Relaxed structures: Hf4CN3

One point defect at a time was put into Hf4CN3: N vacancy (site 1 of 2); Hf vacancy (next to 2 C and 4 N); C interstitial. The perfect cell has 32 atoms. Its lattice was held, and the atoms relaxed.

Hf4CN3 (I4/mmm), relaxed in PBEsol (VASP):
{"group": "I4/mmm", "cell": {"a": 4.516, "c": 9.06}, "sites": [["C", "2b", 0, 0, 0.5], ["Hf", "4c", 0, 0.5, 0], ["Hf", "4e", 0, 0, 0.2536], ["N", "2a", 0, 0, 0], ["N", "4d", 0, 0.5, 0.25]]}

A neutral N vacancy (site 1 of 2) in Hf4CN3 (I4/mmm), 32-atom cell, relaxed in r2SCAN (VASP):
{"group": "I-42m", "cell": {"a": 6.417, "c": 18.224}, "sites": [["C", "8i", 0.2499, 0.2499, 0.1253], ["Hf", "4e", 0, 0, 0.127], ["Hf", "4e", 0, 0, 0.3743], ["Hf", "8h", 0, 0.5, 0.123], ["Hf", "8i", 0.2453, 0.2453, 0.5015], ["Hf", "8i", 0.2499, 0.2499, 0.7477], ["N", "2b", 0, 0, 0.5], ["N", "4c", 0, 0.5, 0], ["N", "4d", 0, 0.5, 0.25], ["N", "4e", 0, 0, 0.2491], ["N", "8i", 0.2495, 0.2495, 0.3738]]}

A neutral N vacancy (site 1 of 2) in Hf4CN3 (I4/mmm), 32-atom cell, relaxed in PBEsol (VASP):
{"group": "I-42m", "cell": {"a": 6.386, "c": 18.12}, "sites": [["C", "8i", 0.2494, 0.2494, 0.125], ["Hf", "4e", 0, 0, 0.1278], ["Hf", "4e", 0, 0, 0.3739], ["Hf", "8h", 0, 0.5, 0.1233], ["Hf", "8i", 0.244, 0.244, 0.5011], ["Hf", "8i", 0.2499, 0.2499, 0.7483], ["N", "2b", 0, 0, 0.5], ["N", "4c", 0, 0.5, 0], ["N", "4d", 0, 0.5, 0.25], ["N", "4e", 0, 0, 0.2492], ["N", "8i", 0.2498, 0.2498, 0.8741]]}

A neutral Hf vacancy (next to 2 C and 4 N) in Hf4CN3 (I4/mmm), 32-atom cell, relaxed in r2SCAN (VASP):
{"group": "Fmmm", "cell": {"a": 9.075, "b": 9.075, "c": 18.224}, "sites": [["C", "8c", 0, 0.25, 0.25], ["C", "8g", 0.2454, 0, 0], ["Hf", "4a", 0, 0, 0], ["Hf", "8e", 0.25, 0.25, 0], ["Hf", "8f", 0.25, 0.25, 0.25], ["Hf", "8i", 0, 0, 0.2468], ["Hf", "16m", 0, 0.2433, 0.3774], ["Hf", "16n", 0.2448, 0, 0.38], ["N", "8d", 0.25, 0, 0.25], ["N", "8h", 0, 0.2399, 0], ["N", "8i", 0, 0, 0.124], ["N", "8i", 0, 0, 0.3682], ["N", "16j", 0.25, 0.25, 0.1245]]}

A neutral Hf vacancy (next to 2 C and 4 N) in Hf4CN3 (I4/mmm), 32-atom cell, relaxed in PBEsol (VASP):
{"group": "Fmmm", "cell": {"a": 9.032, "b": 9.032, "c": 18.12}, "sites": [["C", "8c", 0, 0.25, 0.25], ["C", "8g", 0.246, 0, 0], ["Hf", "4a", 0, 0, 0], ["Hf", "8e", 0.25, 0.25, 0], ["Hf", "8f", 0.25, 0.25, 0.25], ["Hf", "8i", 0, 0, 0.2468], ["Hf", "16m", 0, 0.2436, 0.3777], ["Hf", "16n", 0.2453, 0, 0.3791], ["N", "8d", 0.25, 0, 0.25], ["N", "8h", 0, 0.2412, 0], ["N", "8i", 0, 0, 0.1239], ["N", "8i", 0, 0, 0.3688], ["N", "16j", 0.25, 0.25, 0.1247]]}

A neutral C interstitial in Hf4CN3 (I4/mmm), 32-atom cell, relaxed in r2SCAN (VASP):
33
Lattice="4.5373 4.5373 0 -4.5373 4.5373 0 -4.5373 0 9.112" pbc="T T T"
Hf 0.039 2.234 0.006
Hf 2.303 4.498 0.006
N -0.008 2.249 2.22
Hf -2.276 2.276 2.199
N -2.259 4.528 2.244
N 2.288 4.546 2.22
Hf -2.256 6.794 2.221
N 0.009 6.797 2.244
Hf -4.508 4.508 2.268
Hf 0.003 4.535 2.286
Hf -2.225 0.073 4.431
Hf -0.073 2.225 4.431
C -0.081 4.618 4.427
N -2.259 2.259 4.518
C -4.52 4.52 4.525
Hf -2.259 4.513 4.511
C -2.254 6.791 4.533
Hf 0.025 6.797 4.511
N -3.059 7.596 5.407
Hf 0.174 4.363 6.671
N -4.48 2.185 6.832
Hf -4.544 4.544 6.777
N -2.185 4.48 6.832
Hf -2.258 2.258 6.876
N -6.67 4.634 6.949
N -4.634 6.67 6.949
Hf -2.124 6.661 6.924
N -4.502 9.04 9.046
Hf -6.782 4.515 9.108
N -4.502 4.502 9.091
C -6.782 6.782 9.095
Hf -4.515 6.782 9.108
C -2.227 6.765 9.106

A neutral C interstitial in Hf4CN3 (I4/mmm), 32-atom cell, relaxed in PBEsol (VASP):
33
Lattice="4.5158 4.5158 0 -4.5158 4.5158 0 -4.5158 0 9.0598" pbc="T T T"
Hf 0.043 2.221 0.002
Hf 2.295 4.473 0.002
N -0.007 2.238 2.209
Hf -2.266 2.266 2.195
Hf -4.489 4.489 2.244
N -2.249 4.508 2.233
N 2.278 4.523 2.209
Hf -2.246 6.762 2.215
N 0.008 6.765 2.233
Hf 0.004 4.512 2.262
Hf -2.212 0.085 4.405
Hf -0.085 2.212 4.405
C -0.079 4.594 4.403
N -2.256 2.256 4.491
C -4.499 4.499 4.492
Hf -2.252 4.495 4.489
C -2.26 6.776 4.525
Hf 0.021 6.767 4.489
N -3.065 7.58 5.381
Hf 0.17 4.346 6.646
Hf -4.513 4.513 6.744
N -4.455 2.169 6.791
Hf -2.243 2.243 6.825
N -2.169 4.455 6.791
N -6.634 4.601 6.901
N -4.601 6.634 6.901
Hf -2.117 6.633 6.885
N -4.478 4.478 9.037
C -6.745 6.745 9.043
N -4.477 8.993 8.99
Hf -6.744 4.491 9.056
Hf -4.491 6.744 9.056
C -2.215 6.731 9.058
